Relaxed structures: SnGeSSe3

One point defect at a time was put into SnGeSSe3: Sn-on-Ge antisite (next to 1 S and 5 Se); Se vacancy (site 2 of 6). The perfect cell has 24 atoms. Its lattice was held, and the atoms relaxed.

SnGeSSe3 (Pm), relaxed in PBE+D3(BJ) (VASP):
{"group": "Pm", "cell": {"a": 6.366, "b": 3.689, "c": 11.811, "beta": 90.03}, "sites": [["Ge", "1a", 0.0033, 0, 0.5031], ["Ge", "1b", 0.4955, 0.5, 0.5017], ["S", "1b", 0.1693, 0.5, 0.1277], ["S", "1b", 0.1695, 0.5, 0.6158], ["Se", "1a", 0.3294, 0, 0.3764], ["Se", "1a", 0.3307, 0, 0.8617], ["Se", "1a", 0.6644, 0, 0.1408], ["Se", "1a", 0.6661, 0, 0.6282], ["Se", "1b", 0.8356, 0.5, 0.378], ["Se", "1b", 0.8361, 0.5, 0.8634], ["Sn", "1a", 0.0021, 0, 0.0037], ["Sn", "1b", 0.4981, 0.5, 0.9996]]}

A neutral Sn-on-Ge antisite (next to 1 S and 5 Se) in SnGeSSe3 (Pm), 24-atom cell, relaxed in PBE+D3(BJ) (VASP):
24
Lattice="-6.3658 -3.6891 -0.0011 6.3658 -3.6891 0.0011 0.004 3.6891 11.8108" pbc="T T T"
Sn -3.179 -1.845 0.008
Sn -0.019 -3.69 0.051
Sn -0.019 0.001 0.051
S -1.088 -5.534 1.504
S -1.08 -1.845 1.516
Se -4.231 -3.693 1.668
Se 2.135 -3.685 1.669
Se -2.056 -3.756 4.397
Se -5.388 -1.845 4.411
Se 1.063 -1.845 4.442
Se -2.056 0.067 4.397
Ge -0.009 -3.685 5.932
Sn -3.16 -1.845 5.927
Ge 3.225 -1.845 5.918
Ge -0.009 -0.004 5.932
S -0.979 -1.845 7.309
S 5.29 -1.845 7.278
Se 2.092 -3.617 7.456
Se 2.092 -0.073 7.456
Se 1.039 -1.845 10.223
Se -2.109 0.005 10.182
Se 4.256 -0.005 10.183
Se 1.039 1.845 10.203
Sn -3.173 -1.845 11.802

A neutral Se vacancy (site 2 of 6) in SnGeSSe3 (Pm), 24-atom cell, relaxed in PBE+D3(BJ) (VASP):
23
Lattice="-6.3658 -3.6891 -0.0011 6.3658 -3.6891 0.0011 0.004 3.6891 11.8108" pbc="T T T"
Sn -0.042 -3.689 0.065
Sn 0.214 0 0.585
S -1.344 -5.373 1.559
Se 2.132 -3.689 1.629
S -1.344 -2.005 1.559
Se -2.184 -3.689 4.427
Se -5.332 -1.891 4.414
Se 1.034 -1.798 4.415
Se -2.143 0 4.438
Ge -0.039 -3.689 5.863
Ge -3.177 -1.856 5.923
Ge 3.188 -1.833 5.924
Ge -0.051 0 5.925
S 5.291 -1.861 7.249
S -1.074 -1.829 7.248
Se 2.088 -3.689 7.379
Se 2.138 0 7.428
Se -2.105 0 10.101
Se 4.684 0 10.216
Se 1.062 -1.864 10.27
Se 1.062 1.864 10.27
Sn 3.293 -1.704 11.59
Sn 3.293 1.704 11.59
